Relaxed structures: CdHgTe2

A uniaxial stress strained CdHgTe2 along [1-100]. Positive strain is tensile. Indices refer to the conventional cell of the ordered crystal (R3m). On the cubic axes of the simpler crystal in which Cd and Hg aren't told apart, [1-100] is of the type <211>. The atoms and the rest of the lattice relaxed, so that the only stress is the imposed one.

CdHgTe2 (R3m), -0.5% uniaxial strain along [1-100], relaxed in PBEsol (VASP):
{"group": "Cm", "cell": {"a": 7.935, "b": 4.616, "c": 15.257, "beta": 100.18}, "sites": [["Cd", "2a", 0.0003, 0.5, 0.4999], ["Cd", "2a", 0.2505, 0.5, 0.2503], ["Hg", "2a", 0.0004, 0, 0.0002], ["Hg", "2a", 0.2504, 0, 0.7498], ["Te", "2a", 0.1869, 0, 0.5618], ["Te", "2a", 0.1872, 0.5, 0.063], ["Te", "2a", 0.4371, 0, 0.3123], ["Te", "2a", 0.4372, 0.5, 0.8127]]}

CdHgTe2 (R3m), -0.5% uniaxial strain along [1-100], relaxed in LDA (CP2K):
{"group": "Cm", "cell": {"a": 7.883, "b": 4.585, "c": 15.16, "beta": 100.18}, "sites": [["Cd", "2a", 0.0003, 0.5, 0.4997], ["Cd", "2a", 0.2504, 0.5, 0.2503], ["Hg", "2a", 0.0004, 0, 0.0003], ["Hg", "2a", 0.2504, 0, 0.7497], ["Te", "2a", 0.1869, 0, 0.5618], ["Te", "2a", 0.1872, 0.5, 0.0631], ["Te", "2a", 0.437, 0, 0.3123], ["Te", "2a", 0.4373, 0.5, 0.8128]]}

CdHgTe2 (R3m), -1% uniaxial strain along [1-100], relaxed in PBEsol (VASP):
{"group": "Cm", "cell": {"a": 7.895, "b": 4.627, "c": 15.28, "beta": 100.31}, "sites": [["Cd", "2a", 0.0007, 0.5, 0.4998], ["Cd", "2a", 0.2508, 0.5, 0.2502], ["Hg", "2a", 0.0006, 0, 0.0001], ["Hg", "2a", 0.2507, 0, 0.7497], ["Te", "2a", 0.1866, 0, 0.5619], ["Te", "2a", 0.1869, 0.5, 0.0631], ["Te", "2a", 0.4368, 0, 0.3124], ["Te", "2a", 0.4369, 0.5, 0.8128]]}

CdHgTe2 (R3m), -1% uniaxial strain along [1-100], relaxed in LDA (CP2K):
{"group": "Cm", "cell": {"a": 7.843, "b": 4.597, "c": 15.183, "beta": 100.31}, "sites": [["Cd", "2a", 0.0007, 0.5, 0.4996], ["Cd", "2a", 0.2507, 0.5, 0.2502], ["Hg", "2a", 0.0007, 0, 0.0002], ["Hg", "2a", 0.2507, 0, 0.7495], ["Te", "2a", 0.1867, 0, 0.5619], ["Te", "2a", 0.1869, 0.5, 0.0632], ["Te", "2a", 0.4367, 0, 0.3124], ["Te", "2a", 0.437, 0.5, 0.8129]]}

CdHgTe2 (R3m), -1.5% uniaxial strain along [1-100], relaxed in PBEsol (VASP):
{"group": "Cm", "cell": {"a": 7.855, "b": 4.638, "c": 15.302, "beta": 100.45}, "sites": [["Cd", "2a", 0.001, 0.5, 0.4997], ["Cd", "2a", 0.2511, 0.5, 0.2501], ["Hg", "2a", 0.0009, 0, 0.9999], ["Hg", "2a", 0.251, 0, 0.7496], ["Te", "2a", 0.1864, 0, 0.562], ["Te", "2a", 0.1865, 0.5, 0.0633], ["Te", "2a", 0.4365, 0, 0.3126], ["Te", "2a", 0.4366, 0.5, 0.813]]}

CdHgTe2 (R3m), -1.5% uniaxial strain along [1-100], relaxed in LDA (CP2K):
{"group": "Cm", "cell": {"a": 7.804, "b": 4.608, "c": 15.206, "beta": 100.45}, "sites": [["Cd", "2a", 0.001, 0.5, 0.4995], ["Cd", "2a", 0.251, 0.5, 0.2501], ["Hg", "2a", 0.0009, 0, 0], ["Hg", "2a", 0.2511, 0, 0.7494], ["Te", "2a", 0.1865, 0.5, 0.0634], ["Te", "2a", 0.1865, 0, 0.562], ["Te", "2a", 0.4364, 0, 0.3125], ["Te", "2a", 0.4367, 0.5, 0.813]]}

CdHgTe2 (R3m), -1.5% uniaxial strain along [1-100], other dimensions held, relaxed in PBEsol (VASP):
{"group": "Cm", "cell": {"a": 7.855, "b": 4.604, "c": 15.229, "beta": 99.9}, "sites": [["Cd", "2a", 0.249, 0, 0.75], ["Cd", "2a", 0.499, 0, 0.5004], ["Hg", "2a", 0.2488, 0.5, 0.2505], ["Hg", "2a", 0.4991, 0.5, 0.0001], ["Te", "2a", 0.0633, 0, 0.187], ["Te", "2a", 0.0636, 0.5, 0.6874], ["Te", "2a", 0.3135, 0, 0.9367], ["Te", "2a", 0.3136, 0.5, 0.438]]}

CdHgTe2 (R3m), -1.5% uniaxial strain along [1-100], other dimensions held, relaxed in LDA (CP2K):
{"group": "Cm", "cell": {"a": 7.804, "b": 4.574, "c": 15.131, "beta": 99.9}, "sites": [["Cd", "2a", 0.249, 0, 0.7499], ["Cd", "2a", 0.499, 0, 0.5005], ["Hg", "2a", 0.2488, 0.5, 0.2507], ["Hg", "2a", 0.4991, 0.5, 0], ["Te", "2a", 0.0633, 0, 0.1869], ["Te", "2a", 0.0637, 0.5, 0.6874], ["Te", "2a", 0.3135, 0, 0.9366], ["Te", "2a", 0.3136, 0.5, 0.438]]}
